Relaxed structures: ZrTi3O8

One point defect at a time was put into ZrTi3O8: Ti interstitial; H interstitial. The perfect cell has 36 atoms. Its lattice was held, and the atoms relaxed.

A neutral Ti interstitial in ZrTi3O8 (C222), 36-atom cell, spin-polarized, relaxed in PBE:
37
Lattice="0.0056 -7.704 0 -5.7794 1.9302 -5.009 5.7794 -1.9302 -5.009" pbc="T T T"
O 0.089 -5.698 -9.511
O 0.009 -2.034 -9.49
O 0.122 -7.724 -7.911
O -0.122 -3.87 -7.787
Ti 0.027 -5.847 -7.524
Ti 0.104 -1.895 -7.493
O -1.919 -5.92 -7.225
O 1.931 -5.746 -7.079
O 1.95 -1.961 -7.053
O -1.904 -1.846 -7.143
Ti -1.911 -3.905 -6.983
O -3.778 -5.872 -5.531
O -0.095 -5.851 -5.494
O 0.082 -1.868 -5.478
O 3.809 -1.898 -5.457
O -3.86 -1.83 -5.463
O 3.909 -5.802 -5.422
Ti -5.682 -1.934 -5.065
Zr 1.849 -5.786 -5.008
O -1.935 -3.87 -5.021
Ti 1.933 -1.935 -5.009
Zr -5.751 1.907 -5.005
Ti -1.954 -5.8 -4.949
Zr -1.869 -1.821 -4.903
O 1.95 -7.768 -4.508
O 1.905 -3.808 -4.495
O -1.957 0.087 -4.375
O -1.939 -5.62 -2.97
O 1.815 -1.95 -2.953
O -1.859 -2.012 -2.857
O 2.092 -5.786 -2.814
Ti 1.886 -7.814 -2.529
Ti 1.912 -3.773 -2.495
Ti -1.931 0.114 -2.449
Ti -1.909 -3.828 -2.287
O 0.009 -7.634 -2.119
O 0.038 -3.911 -1.995

A neutral H interstitial in ZrTi3O8 (C222), 36-atom cell, spin-polarized, relaxed in PBE:
37
Lattice="0.0056 -7.704 0 -5.7794 1.9302 -5.009 5.7794 -1.9302 -5.009" pbc="T T T"
Ti 0.007 -3.861 -9.968
Zr -0.006 -0.011 -9.993
O 0.002 -5.723 -9.498
O 0.055 -1.999 -9.501
O 0.037 -3.86 -7.933
O -0.051 -0.027 -7.858
Ti -0.028 -5.761 -7.488
Ti 0.187 -1.92 -7.51
H -1.951 -3.168 -7.393
O -1.925 -2.206 -7.195
O 1.917 -5.815 -7.114
O -1.925 -5.715 -7.078
O 1.967 -1.917 -7.089
O -3.781 -5.799 -5.485
O -0.072 -5.783 -5.494
O 3.922 -5.775 -5.474
O -3.909 -1.896 -5.533
O 0.058 -1.903 -5.524
O 3.782 -1.949 -5.49
Ti -1.926 -5.777 -4.981
Zr 1.918 -5.796 -4.985
Ti 1.934 -1.935 -4.965
Zr -1.926 -1.923 -4.943
O 1.942 -7.786 -4.477
O -1.933 -3.92 -4.496
O 1.849 -3.792 -4.504
O -1.923 0.066 -4.503
O -1.911 -5.782 -2.913
O 1.899 -5.785 -2.865
O 1.974 -1.95 -2.903
O -1.941 -1.933 -2.882
Ti 1.96 -7.72 -2.473
Ti -1.971 -3.887 -2.485
Ti 1.732 -3.817 -2.508
Ti -1.884 0.03 -2.492
O -0.042 -3.845 -2.083
O 0.008 -0.026 -2.103
